Relaxed structures: SrScSn

The outermost plane of Sc on both faces of a (100) film of SrScSn was replaced by Mn, Zr or Er. The film has 9 atoms in its cell. They relaxed, at the in-plane lattice that an earlier step gave it.

A (100) film of SrScSn, about 7 Å thick (on the ordered crystal's own axes), relaxed in PBEsol:
9
Lattice="4.7721 0 0 0 8.0298 0 0 0 17.7721" pbc="T T F"
Sr 2.386 2.865 6.535
Sn 2.386 6.296 6.544
Sc 0 7.856 6.599
Sc 2.386 0.012 8.886
Sn 0 1.852 8.886
Sr 0 5.24 8.886
Sr 2.386 2.865 11.237
Sn 2.386 6.296 11.228
Sc 0 7.856 11.173

A (100) film of SrScSn, about 7 Å thick (on the ordered crystal's own axes), with Mn for the outermost Sc, spin-polarized, relaxed in PBEsol:
9
Lattice="4.7721 0 0 0 8.0298 0 0 0 17.7015" pbc="T T F"
Sr 2.386 2.715 6.549
Sn 2.386 6.411 6.526
Mn 0 7.81 7.111
Sc 2.386 0.044 8.851
Sn 0 1.967 8.851
Sr 0 5.253 8.851
Mn 0 7.81 10.591
Sr 2.386 2.715 11.153
Sn 2.386 6.411 11.176

A (100) film of SrScSn, about 7 Å thick (on the ordered crystal's own axes), with Zr for the outermost Sc, relaxed in PBEsol:
9
Lattice="4.7721 0 0 0 8.0298 0 0 0 17.7015" pbc="T T F"
Sr 2.386 2.735 6.381
Sn 2.386 6.335 6.452
Zr 0 7.913 6.714
Sc 2.386 0.03 8.851
Sn 0 1.907 8.851
Sr 0 5.234 8.851
Zr 0 7.913 10.987
Sn 2.386 6.335 11.249
Sr 2.386 2.735 11.321
